Relaxed structures: Ge5S2Te3

Films of Ge5S2Te3 with (010) faces were cut to different thicknesses. Each has the bulk's composition, and bare surfaces. Indices refer to the conventional cell of the ordered crystal (Cm). On the hexagonal axes of the simpler crystal in which S and Te aren't told apart, (010) is of the type {11-20}. The in-plane lattice was held at the bulk's, and all atoms relaxed.

The (010) surface of Ge5S2Te3 (Cm), 4.0 Å film, relaxed in PBEsol (GPAW):
20
Lattice="16.3314 0.0013 0 -0.9259 7.1046 0 0 0 15.0081" pbc="T T F"
Te 14.007 6.65 6.437
Te 11.293 1.12 6.473
Ge 6.143 1.924 6.488
Te 4.439 4.19 6.457
Ge -0.558 4.453 6.611
Ge 8.89 4.504 6.589
Ge 12.522 3.631 6.681
Ge 2.154 6.904 6.672
S 1.511 1.81 6.859
S 7.327 6.403 7.04
S 7.79 2.85 7.968
S 1.048 5.362 8.15
Ge 12.985 0.078 8.327
Ge 2.617 3.352 8.336
Ge -0.095 0.9 8.397
Ge 9.353 0.952 8.419
Te 10.83 4.672 8.535
Ge 5.68 5.477 8.52
Te 4.902 0.638 8.551
Te 14.47 3.098 8.571

The (010) surface of Ge5S2Te3 (Cm), 6.0 Å film, relaxed in PBEsol (GPAW):
30
Lattice="16.3314 0.0013 0 -0.9259 7.1046 0 0 0 17.0161" pbc="T T F"
Te 4.363 4.012 6.439
Te 14.109 5.421 6.45
Te 11.033 2.617 6.501
Ge 12.787 0.757 6.603
Ge 8.672 5.035 6.636
Ge 6.308 2.362 6.656
Ge -0.313 3.729 6.737
Ge 2.124 6.515 6.686
S 1.574 1.074 6.776
S 7.252 6.748 6.772
Te 4.925 0.643 8.508
Ge 9.482 1.159 8.508
Te 14.564 1.975 8.508
Ge 2.867 2.626 8.508
S 7.655 3.523 8.508
Ge 12.58 4.066 8.508
S 1.073 4.956 8.508
Ge 5.837 5.499 8.508
Te 10.536 6.192 8.508
Ge -0.764 6.928 8.508
S 1.574 1.074 10.24
S 7.252 6.748 10.244
Ge -0.313 3.729 10.279
Ge 2.124 6.515 10.33
Ge 12.787 0.757 10.413
Ge 6.308 2.362 10.36
Ge 8.672 5.035 10.38
Te 11.033 2.617 10.515
Te 4.363 4.012 10.577
Te 14.109 5.421 10.567

The (010) surface of Ge5S2Te3 (Cm), 8.0 Å film, relaxed in PBEsol (GPAW):
40
Lattice="16.3314 0.0013 0 -0.9259 7.1046 0 0 0 19.0242" pbc="T T F"
Te 10.942 2.629 6.272
Te 14.155 5.564 6.306
Te 4.394 4.106 6.373
Ge 12.854 0.671 6.695
S 1.538 1.193 6.734
Ge 6.342 2.201 6.747
Ge 2.112 6.388 6.736
S 7.264 6.827 6.716
Ge -0.301 3.599 6.765
Ge 8.804 4.934 6.807
Ge 12.466 4.184 8.039
Ge 9.39 1.325 8.181
Ge 2.769 2.841 8.221
Ge 5.833 5.588 8.267
Ge -0.813 7.058 8.255
S 7.693 3.39 8.41
S 1.063 4.803 8.39
Te 4.833 0.548 8.461
Te 14.49 1.972 8.508
Te 10.557 6.252 8.561
Te 11.02 2.7 10.463
Te 14.027 5.524 10.516
S 1.526 1.251 10.634
Te 4.37 4.101 10.564
S 7.23 6.942 10.614
Ge 6.295 2.035 10.757
Ge -0.35 3.506 10.769
Ge 8.927 4.878 10.843
Ge 2.306 6.393 10.803
Ge 12.929 0.631 10.985
Ge 9.267 1.382 12.217
Ge 0.162 0.047 12.259
Ge 2.575 2.836 12.288
S 7.727 3.274 12.308
Ge 12.391 4.223 12.329
S 1.075 4.745 12.29
Ge 5.879 5.753 12.277
Te 4.857 0.553 12.651
Te 14.618 2.012 12.718
Te 10.479 6.182 12.752
